YInHf2O7 (Imma)

This crystal was derived from Y2Ir2O7 (Fd-3m) by replacing 50% of the Y by In in an ordered pattern, then replacing Ir by Hf.

Method
We optimised the atoms and lattice with plane-wave r2SCAN in our DFT code, keeping the symmetry. For comparison we relaxed it with the hybrid HSE06 (our DFT code) and PBEsol (our DFT code).

Computing times, on virtual CPUs of a shared AMD EPYC server
Method | k-points | One run
r2SCAN (our DFT code) | 6×6×6 | 2.4 min on 2 CPUs
PBEsol (our DFT code) | 6×6×6 | 2.1 min on 1 CPU
r2SCAN+rVV10 (our DFT code) | 6×6×6 | 60 s on 2 CPUs
v2-sregTM (VASP) | 6×6×6 | not given
HSE06 (our DFT code) | 6×6×6 | 68 s on 16 CPUs
HISS (our DFT code) | 6×6×6 | 67 s on 16 CPUs
One run is the wall time to compute the 22-atom cell from scratch, at fixed geometry with those k-points, plus any analysis of its bands, orbitals and charges, which differs between methods.

A machine-learned potential finds that this structure, once disturbed, distorts and gains at least 35 meV per atom.

Structure
data_YInHf2O7
_symmetry_space_group_name_H-M 'Imma'
_symmetry_Int_Tables_number 74
_cell_length_a 7.256
_cell_length_b 7.45
_cell_length_c 10.392
_cell_angle_alpha 90
_cell_angle_beta 90
_cell_angle_gamma 90
loop_
_atom_site_label
_atom_site_fract_x
_atom_site_fract_y
_atom_site_fract_z
O1 0 0.25 0.6374
O2 0.2159 0.0367 0.1253
O3 0 0.75 0.0864
O4 0 0.25 0.3445
In1 0.25 0.25 0.75
Y1 0 0 0.5
Hf1 0.25 0.25 0.25
Hf2 0 0 0

Stability
At 0 K, PBEsol finds it unstable, with imaginary vibration at the zone centre (down to 112i cm⁻¹).

Properties
Property | r2SCAN | HSE06 | PBEsol
Band gap (eV) | 1.78 | 2.74 | 1.16
Formation energy (eV/atom) | −3.261 | −3.083 | −3.024
Volume per atom (Å³) | 12.77 | 12.75 | 12.65
Bulk modulus (GPa) | 178 | n/a | 172
Harmonic-mean electron mass (m_e) | 0.338 | 0.341 | 0.307
Shear modulus (GPa) | 87 | n/a | 82

In r2SCAN the gap is nearly direct; the valence edge is mainly O p; the conduction edge is mainly In s and Hf d. The hybrid HISS in our DFT code disagrees on the band gap, giving 3.66 eV.